Relaxed structures: YScAlN3

Biaxial strain was applied to YScAlN3 in the (0001) plane. Positive strain is tensile. The atoms and the rest of the lattice relaxed, so that the only stress is the imposed one.

YScAlN3 (P3m1), +0.5% biaxial strain in the (0001) plane, relaxed in PBEsol (VASP):
{"group": "P3m1", "cell": {"a": 3.196, "c": 7.687}, "sites": [["Al", "1a", 0, 0, 0.9939], ["N", "1a", 0, 0, 0.5135], ["N", "1b", "1/3", "2/3", 0.1372], ["N", "1c", "2/3", "1/3", 0.8473], ["Sc", "1b", "1/3", "2/3", 0.6826], ["Y", "1c", "2/3", "1/3", 0.3255]]}

YScAlN3 (P3m1), +0.5% biaxial strain in the (0001) plane, relaxed in PBE (Quantum ESPRESSO):
{"group": "P3m1", "cell": {"a": 3.225, "c": 7.759}, "sites": [["Al", "1a", 0, 0, 0.9939], ["N", "1a", 0, 0, 0.5138], ["N", "1b", "1/3", "2/3", 0.1368], ["N", "1c", "2/3", "1/3", 0.8471], ["Sc", "1b", "1/3", "2/3", 0.6827], ["Y", "1c", "2/3", "1/3", 0.3257]]}

YScAlN3 (P3m1), +1% biaxial strain in the (0001) plane, relaxed in PBEsol (VASP):
{"group": "P3m1", "cell": {"a": 3.212, "c": 7.669}, "sites": [["Al", "1a", 0, 0, 0.994], ["N", "1a", 0, 0, 0.5134], ["N", "1b", "1/3", "2/3", 0.1374], ["N", "1c", "2/3", "1/3", 0.8471], ["Sc", "1b", "1/3", "2/3", 0.6827], ["Y", "1c", "2/3", "1/3", 0.3255]]}

YScAlN3 (P3m1), +1% biaxial strain in the (0001) plane, relaxed in PBE (Quantum ESPRESSO):
{"group": "P3m1", "cell": {"a": 3.241, "c": 7.743}, "sites": [["Al", "1a", 0, 0, 0.9939], ["N", "1a", 0, 0, 0.5136], ["N", "1b", "1/3", "2/3", 0.137], ["N", "1c", "2/3", "1/3", 0.8469], ["Sc", "1b", "1/3", "2/3", 0.6828], ["Y", "1c", "2/3", "1/3", 0.3257]]}

YScAlN3 (P3m1), +1.5% biaxial strain in the (0001) plane, relaxed in PBEsol (VASP):
{"group": "P3m1", "cell": {"a": 3.228, "c": 7.651}, "sites": [["Al", "1a", 0, 0, 0.994], ["N", "1a", 0, 0, 0.5132], ["N", "1b", "1/3", "2/3", 0.1376], ["N", "1c", "2/3", "1/3", 0.8469], ["Sc", "1b", "1/3", "2/3", 0.6827], ["Y", "1c", "2/3", "1/3", 0.3256]]}

YScAlN3 (P3m1), +1.5% biaxial strain in the (0001) plane, relaxed in PBE (Quantum ESPRESSO):
{"group": "P3m1", "cell": {"a": 3.257, "c": 7.727}, "sites": [["Al", "1a", 0, 0, 0.994], ["N", "1a", 0, 0, 0.5135], ["N", "1b", "1/3", "2/3", 0.1372], ["N", "1c", "2/3", "1/3", 0.8467], ["Sc", "1b", "1/3", "2/3", 0.6828], ["Y", "1c", "2/3", "1/3", 0.3258]]}

YScAlN3 (P3m1), +1.5% biaxial strain in the (0001) plane, relaxed in r2SCAN (VASP):
{"group": "P3m1", "cell": {"a": 3.242, "c": 7.71}, "sites": [["Al", "1a", 0, 0, 0.9939], ["N", "1a", 0, 0, 0.5131], ["N", "1b", "1/3", "2/3", 0.137], ["N", "1c", "2/3", "1/3", 0.8481], ["Sc", "1b", "1/3", "2/3", 0.6827], ["Y", "1c", "2/3", "1/3", 0.3252]]}

YScAlN3 (P3m1), +1.5% biaxial strain in the (0001) plane, other dimensions held, relaxed in PBEsol (VASP):
{"group": "P3m1", "cell": {"a": 3.228, "c": 7.704}, "sites": [["Al", "1a", 0, 0, 0.9941], ["N", "1a", 0, 0, 0.5131], ["N", "1b", "1/3", "2/3", 0.1378], ["N", "1c", "2/3", "1/3", 0.8468], ["Sc", "1b", "1/3", "2/3", 0.6825], ["Y", "1c", "2/3", "1/3", 0.3257]]}

YScAlN3 (P3m1), +1.5% biaxial strain in the (0001) plane, other dimensions held, relaxed in PBE (Quantum ESPRESSO):
{"group": "P3m1", "cell": {"a": 3.257, "c": 7.775}, "sites": [["Al", "1a", 0, 0, 0.9941], ["N", "1a", 0, 0, 0.5134], ["N", "1b", "1/3", "2/3", 0.1374], ["N", "1c", "2/3", "1/3", 0.8467], ["Sc", "1b", "1/3", "2/3", 0.6827], ["Y", "1c", "2/3", "1/3", 0.3259]]}
